Relaxed structures: In3Ga3P4As2

One point defect at a time was put into In3Ga3P4As2: As vacancy (next to 2 Ga and 2 In); In vacancy (next to 2 As and 2 P); O interstitial. The perfect cell has 24 atoms. Its lattice was held, and the atoms relaxed.

A neutral As vacancy (next to 2 Ga and 2 In) in In3Ga3P4As2 (Pmm2), 24-atom cell, spin-polarized, relaxed in r2SCAN:
23
Lattice="-4.0563 4.0463 0 4.0563 4.0463 0 0 -4.0463 -17.3501" pbc="T T T"
P -0.012 -2.071 -15.89
P 0.005 1.976 -15.89
Ga -2.031 2.022 -14.579
Ga 2.025 2.019 -14.544
P -2.031 0.044 -13.232
P 2.025 -0.005 -13.232
In -0.003 0.073 -11.655
In -0.004 4.119 -11.655
As -0.323 -1.923 -9.957
As 0.316 2.124 -9.957
In -2.031 2.505 -9.03
In 2.025 2.787 -7.662
As -2.032 4.156 -7.022
Ga -0.002 -0.252 -5.713
Ga -0.004 3.795 -5.713
P -0.036 1.794 -4.355
P 0.029 5.841 -4.355
Ga 2.025 1.836 -3.027
Ga -2.031 1.872 -2.981
P -2.031 3.907 -1.668
P 2.025 3.888 -1.684
In 0.004 3.981 -0.109
In -0.01 8.027 -0.109

A neutral As vacancy (next to 2 Ga and 2 In) in In3Ga3P4As2 (Pmm2), 24-atom cell, spin-polarized, relaxed in PBEsol:
23
Lattice="-4.0446 4.0363 0 4.0446 4.0363 0 0 -4.0363 -17.2661" pbc="T T T"
P -0.014 -2.069 -15.811
P 0.007 1.967 -15.811
Ga -2.026 2.01 -14.506
Ga 2.019 2.011 -14.464
P -2.026 0.038 -13.156
P 2.019 -0.016 -13.161
In 0.001 0.046 -11.587
In -0.008 4.082 -11.587
As -0.36 -1.943 -9.888
As 0.353 2.093 -9.888
In -2.026 2.463 -9.003
In 2.019 2.836 -7.609
As -2.026 4.178 -7.034
Ga 0.008 -0.237 -5.695
Ga -0.015 3.8 -5.695
P -0.035 1.801 -4.344
P 0.028 5.837 -4.344
Ga 2.019 1.843 -3.019
Ga -2.026 1.878 -2.97
P -2.026 3.906 -1.662
P 2.019 3.885 -1.679
In 0.004 3.97 -0.108
In -0.011 8.006 -0.108

A neutral In vacancy (next to 2 As and 2 P) in In3Ga3P4As2 (Pmm2), 24-atom cell, relaxed in r2SCAN:
23
Lattice="-4.0563 4.0463 0 4.0563 4.0463 0 0 -4.0463 -17.3501" pbc="T T T"
In -0.015 -0.002 -17.271
In -0.015 4.013 -17.291
P -0.015 -2.085 -15.703
P -0.015 1.985 -15.658
Ga -2.072 1.866 -14.355
Ga 2.042 1.866 -14.355
P -2.02 -0.193 -12.987
P 1.99 -0.193 -12.987
As -0.015 0.133 -11.728
In -0.015 3.595 -11.145
As -0.015 -1.862 -10.233
In -1.833 2.438 -8.725
In 1.803 2.438 -8.725
As 1.996 0.374 -7.01
As 2.03 4.42 -7.01
Ga -0.015 0.219 -5.558
Ga -0.015 4.336 -5.576
P -0.015 2.243 -4.215
P -0.015 6.287 -4.179
Ga -2.029 2.179 -2.852
Ga 1.999 2.179 -2.852
P -2.04 4.165 -1.5
P 2.01 4.165 -1.5

A neutral In vacancy (next to 2 As and 2 P) in In3Ga3P4As2 (Pmm2), 24-atom cell, relaxed in PBEsol:
23
Lattice="-4.0446 4.0363 0 4.0446 4.0363 0 0 -4.0363 -17.2661" pbc="T T T"
In -0.015 0.008 -17.181
In -0.015 4.006 -17.204
P -0.015 -2.071 -15.628
P -0.015 1.99 -15.574
Ga -2.069 1.869 -14.279
Ga 2.039 1.869 -14.279
P -2.014 -0.18 -12.916
P 1.984 -0.18 -12.916
As -0.015 0.157 -11.648
In -0.015 3.588 -11.11
As -0.015 -1.865 -10.181
In -1.809 2.42 -8.697
In 1.779 2.42 -8.697
As 1.99 0.363 -6.988
As 2.024 4.4 -6.988
Ga -0.015 4.319 -5.552
Ga -0.015 0.203 -5.534
P -0.015 2.231 -4.201
P -0.015 6.265 -4.154
Ga -2.021 2.168 -2.836
Ga 1.991 2.168 -2.836
P -2.033 4.154 -1.489
P 2.003 4.154 -1.489

A neutral O interstitial in In3Ga3P4As2 (Pmm2), 24-atom cell, relaxed in r2SCAN:
25
Lattice="-4.0563 4.0463 0 4.0563 4.0463 0 0 -4.0463 -17.3501" pbc="T T T"
In 0 -0.167 -17.315
P 0 1.917 -15.876
P 0 -2.181 -15.825
Ga -2.012 1.922 -14.585
Ga 2.012 1.922 -14.585
P -2.015 -0.088 -13.307
P 2.015 -0.088 -13.307
In 0 -0.064 -11.779
In 0 4.046 -11.822
As 0 2.02 -10.242
As 0 -2.06 -10.149
In -1.98 2.096 -8.605
In 1.98 2.096 -8.606
As -2.075 4.13 -6.979
As 2.075 4.129 -6.978
Ga 0 4.485 -5.764
Ga 0 0.073 -5.51
O -0.003 3.281 -4.379
P 0.001 6.206 -4.18
P 0 1.778 -3.919
Ga -2.096 1.774 -2.791
Ga 2.096 1.775 -2.792
P -1.98 3.822 -1.52
P 1.98 3.822 -1.519
In 0 7.979 -0.065

A neutral O interstitial in In3Ga3P4As2 (Pmm2), 24-atom cell, relaxed in PBEsol:
25
Lattice="-4.0446 4.0363 0 4.0446 4.0363 0 0 -4.0363 -17.2661" pbc="T T T"
In 0 -0.172 -17.226
P 0 1.913 -15.808
P 0 -2.183 -15.748
Ga -2.003 1.914 -14.52
Ga 2.003 1.914 -14.52
P -2.006 -0.093 -13.249
P 2.006 -0.093 -13.249
In 0 4.034 -11.778
In 0 -0.074 -11.727
As 0 2.011 -10.204
As 0 -2.064 -10.102
In -1.972 2.079 -8.569
In 1.972 2.079 -8.569
As -2.068 4.108 -6.948
As 2.068 4.108 -6.948
Ga 0 4.487 -5.733
Ga 0 0.095 -5.487
O -0.001 3.316 -4.303
P 0 6.212 -4.155
P 0 1.79 -3.886
Ga -2.099 1.765 -2.774
Ga 2.099 1.765 -2.775
P -1.971 3.807 -1.51
P 1.971 3.807 -1.51
In 0 7.961 -0.072
